Relaxed structures: NiZnGa

Superlattices of NiZnGa and NiHgGa were built with (001) interfaces. Each has n planes of Zn and then n of Hg, and n was varied. Each stands free: its atoms and lattice relaxed, so the two kinds of layer share one in-plane lattice. The two pure crystals are given unstrained, in the same structure.

NiZnGa (P42/mmc), relaxed in PBEsol (VASP):
{"group": "P4_2/mmc", "cell": {"a": 4.117, "c": 5.167}, "sites": [["Ga", "2d", 0, 0.5, 0.5], ["Ni", "2e", 0, 0, 0.25], ["Zn", "2c", 0, 0.5, 0]]}

NiZnGa (P42/mmc), relaxed in WC (GPAW):
{"group": "P4_2/mmc", "cell": {"a": 4.127, "c": 5.181}, "sites": [["Ga", "2d", 0, 0.5, 0.5], ["Ni", "2e", 0, 0, 0.25], ["Zn", "2c", 0, 0.5, 0]]}

NiZnGa (P42/mmc), relaxed in SCAN+rVV10 (VASP):
{"group": "P4_2/mmc", "cell": {"a": 4.094, "c": 5.144}, "sites": [["Ga", "2d", 0, 0.5, 0.5], ["Ni", "2e", 0, 0, 0.25], ["Zn", "2c", 0, 0.5, 0]]}

Ni2ZnHgGa2 (Pmmm), 1 + 1 superlattice, relaxed in PBEsol (VASP):
{"group": "Pmmm", "cell": {"a": 4.098, "b": 4.309, "c": 5.374}, "sites": [["Ga", "1b", 0.5, 0, 0], ["Ga", "1g", 0, 0.5, 0.5], ["Hg", "1e", 0, 0.5, 0], ["Ni", "2q", 0, 0, 0.2632], ["Zn", "1d", 0.5, 0, 0.5]]}

Ni2ZnHgGa2 (Pmmm), 1 + 1 superlattice, relaxed in WC (GPAW):
{"group": "Pmmm", "cell": {"a": 4.107, "b": 4.324, "c": 5.377}, "sites": [["Ga", "1b", 0.5, 0, 0], ["Ga", "1g", 0, 0.5, 0.5], ["Hg", "1e", 0, 0.5, 0], ["Ni", "2q", 0, 0, 0.2631], ["Zn", "1d", 0.5, 0, 0.5]]}

Ni2ZnHgGa2 (Pmmm), 1 + 1 superlattice, relaxed in SCAN+rVV10 (VASP):
{"group": "Pmmm", "cell": {"a": 4.081, "b": 4.303, "c": 5.325}, "sites": [["Ga", "1b", 0.5, 0, 0], ["Ga", "1g", 0, 0.5, 0.5], ["Hg", "1e", 0, 0.5, 0], ["Ni", "2q", 0, 0, 0.2628], ["Zn", "1d", 0.5, 0, 0.5]]}

Ni2ZnHgGa2 (P-4m2), 2 + 2 superlattice, relaxed in PBEsol (VASP):
{"group": "P-4m2", "cell": {"a": 4.191, "c": 10.817}, "sites": [["Ga", "2g", 0, 0.5, 0.1345], ["Ga", "2g", 0, 0.5, 0.6157], ["Hg", "2g", 0, 0.5, 0.8714], ["Ni", "1a", 0, 0, 0], ["Ni", "1d", 0, 0, 0.5], ["Ni", "2e", 0, 0, 0.2651], ["Zn", "2g", 0, 0.5, 0.3778]]}

NiHgGa (P42/mmc), unstable to distortion according to a learned potential, relaxed in PBEsol (VASP):
{"group": "P4_2/mmc", "cell": {"a": 4.317, "c": 5.507}, "sites": [["Ga", "2d", 0, 0.5, 0.5], ["Hg", "2c", 0, 0.5, 0], ["Ni", "2e", 0, 0, 0.25]]}

NiHgGa (P42/mmc), unstable to distortion according to a learned potential, relaxed in SCAN+rVV10 (VASP):
{"group": "P4_2/mmc", "cell": {"a": 4.312, "c": 5.459}, "sites": [["Ga", "2d", 0, 0.5, 0.5], ["Hg", "2c", 0, 0.5, 0], ["Ni", "2e", 0, 0, 0.25]]}

NiHgGa (P42/mmc), unstable to distortion according to a learned potential, relaxed in WC (SIESTA):
{"group": "P4_2/mmc", "cell": {"a": 4.307, "c": 5.506}, "sites": [["Ga", "2d", 0, 0.5, 0.5], ["Hg", "2c", 0, 0.5, 0], ["Ni", "2e", 0, 0, 0.25]]}
